Trigonal Na4PNI2 from first principles

This crystal was modelled from Li2NCl (P-6m2; itself made from LiO by substitution) by replacing Li by Na, then replacing 50% of the N by P in an ordered pattern, then replacing Cl by I.

VASP relaxed the cell in PBE, with PBE PAW potentials (N, Na_pv, P, I), a 520 eV cutoff, Gaussian smearing of 0.1 eV. A copy was also relaxed with the machine-learned potential PET-MAD-S 1.6.

Computing times, on virtual CPUs of a shared server
Method | k-points | One run
PBE (VASP) | 10×10×3 | 2.7 min on 1 CPU
r2SCAN (VASP) | 10×10×3 | 6.4 min on 2 CPUs
PET-MAD-S 1.6 | n/a | under 1 s on 1 CPU
One run is the wall time to compute the 8-atom cell from scratch, at fixed geometry with those k-points, plus any analysis of its bands, orbitals and charges, which differs between methods.

A machine-learned potential finds that this structure, once disturbed, distorts and gains at least 68 meV per atom. The density of states is a broadened average over interpolated bands, and can be 20% or more from the value at the Fermi level itself. The formation energy's elemental references include the I2 molecule and orthorhombic P.

Method | Formation energy (eV/atom) | Volume per atom (Å³) | Density of states at E_F (states/eV per atom)
PBE | −0.681 | 26.92 | 0.22
PET-MAD-S 1.6 | −0.851 | 25.84 | n/a

It has no band gap in PBE, and the states at the Fermi level are mainly N p and P p.

At 0 K, PET-MAD-S 1.6 finds almost no stiffness against one strain.

data_Na4PNI2
_symmetry_space_group_name_H-M 'P3m1'
_symmetry_Int_Tables_number 156
_cell_length_a 4.341
_cell_length_b 4.341
_cell_length_c 13.197
_cell_angle_alpha 90
_cell_angle_beta 90
_cell_angle_gamma 120
loop_
_atom_site_label
_atom_site_fract_x
_atom_site_fract_y
_atom_site_fract_z
Na1 0.6667 0.3333 0.686
Na2 0.6667 0.3333 0.301
Na3 0 0 0.9932
Na4 0.3333 0.6667 0.538
P1 0 0 0.4413
N1 0 0 0.5646
I1 0.3333 0.6667 0.8306
I2 0.3333 0.6667 0.1452